Computed properties of BaGe7P10 (P1)

BaGe7P10 was derived from BaSi7P10 (P1) by replacing Si by Ge.

How was it computed?
We optimised the atoms and lattice with plane-wave r2SCAN in VASP. We then ran the hybrid HSE06 (VASP) on the result. For comparison we relaxed it with PBEsol (GPAW).

Computing times, on virtual CPUs of a shared Intel Xeon server
Method | k-points | One run
r2SCAN (VASP) | 4×3×3 | not given
r2SCAN (GPAW) | 4×3×3 | 12 min on 8 CPUs
PBEsol (GPAW) | 4×3×3 | 6.7 min on 2 CPUs
r2SCAN-L (VASP) | 4×3×3 | not given
HSE06 (VASP) | 2×2×2 | not given
One run is the wall time to compute the 18-atom cell from scratch, at fixed geometry with those k-points, plus any analysis of its bands, orbitals and charges, which differs between methods.

The formation energy's elemental references include orthorhombic P.

Where are the atoms?
The crystal is triclinic (P1). Its primitive cell in extended XYZ format, in Å:
18
Lattice="-6.3689 0.0013 -0.0064 2.2108 -8.0387 0.0083 1.2622 2.8536 7.7817" pbc="T T T"
Ge 2.128 -5.36 3.495
Ge -0.106 -4.459 0.673
Ge -1.054 -0.275 5.745
Ge -1.012 -3.666 4.09
Ge -3.156 0.935 2.823
Ge -3.178 -2.588 1.334
Ge -4.223 -1.956 4.83
P 1.2 -0.461 6.375
P 1.09 -4.017 5.093
P -0.973 0.514 3.505
P -0.946 -2.706 1.977
P -0.882 -6.601 0.609
P -1.902 1.344 7.108
P -2.106 -2.401 5.712
P -2.104 -5.715 4.392
P -4.385 -1.061 2.691
P -4.201 -4.713 1.25
Ba -5.086 2.847 7.769

What is known of its stability?
At 0 K, the machine-learned potential PET-MAD-S 1.6+D3(BJ) finds no imaginary vibration in a supercell of 36 atoms.

What does the calculation predict?
Band gap (eV): r2SCAN gives 0.94, HSE06 gives 1.37, PBEsol gives 0.42
Formation energy (eV/atom): r2SCAN gives −0.186, PBEsol gives −0.148
Volume per atom (Å³): r2SCAN gives 22.13, PBEsol gives 21.49
Harmonic-mean electron mass (m_e): PBEsol gives 0.374

In r2SCAN the gap is indirect; the valence edge is mainly P p; the conduction edge is mainly P p and Ge s.